Crystal record: Ta2AlCN2 (Pm)

This crystal was derived from Ta2VCN2 (Pm; itself made from TaN by substitution) by replacing V by Al.

How was it computed?
The geometry is from r2SCAN (our DFT code, 500 eV cutoff) under symmetry constraints. Values from the machine-learned potential MACE-MPA-0 follow a separate relaxation.

Computing times, on virtual CPUs of a shared Intel Xeon (Granite Rapids) server
Method | k-points | One run
r2SCAN (our DFT code) | 9×14×9 | 3.1 min on 2 CPUs
r2SCAN (VASP) | 9×14×9 | not given
rSCAN (VASP) | 9×14×9 | not given
MACE-MPA-0 | n/a | under 1 s on 1 CPU
One run is the wall time to compute the 6-atom cell from scratch, at fixed geometry with those k-points, plus any analysis of its bands, orbitals and charges, which differs between methods.

A machine-learned potential finds that this structure, once disturbed, distorts and gains at least 184 meV per atom. The formation energy's elemental references include diamond-cubic C. The density of states is a broadened average over interpolated bands, and can be 20% or more from the value at the Fermi level itself.

Where are the atoms?
The crystal is monoclinic (Pm). Its primitive cell in fractional coordinates:
a, b, c = 5.013, 2.875, 5.206 Å; α, β, γ = 90°, 116.58°, 90°
C 0.3991 0 0.0098
N 0.5986 0 0.5991
N 0.0125 0 0.39
Al 0.337 0.5 0.6803
Ta 0.979 0 0.9854
Ta 0.6738 0.5 0.3354

What is known of its stability?
At 0 K, MACE-MPA-0 finds it unstable against strain.

What does the calculation predict?
Property | r2SCAN | MACE-MPA-0
Formation energy (eV/atom) | −0.591 | −0.458
Volume per atom (Å³) | 11.18 | 11.24
Density of states at E_F (states/eV per atom) | 0.33 | n/a

It has no band gap in r2SCAN, and the states at the Fermi level are mainly Ta d.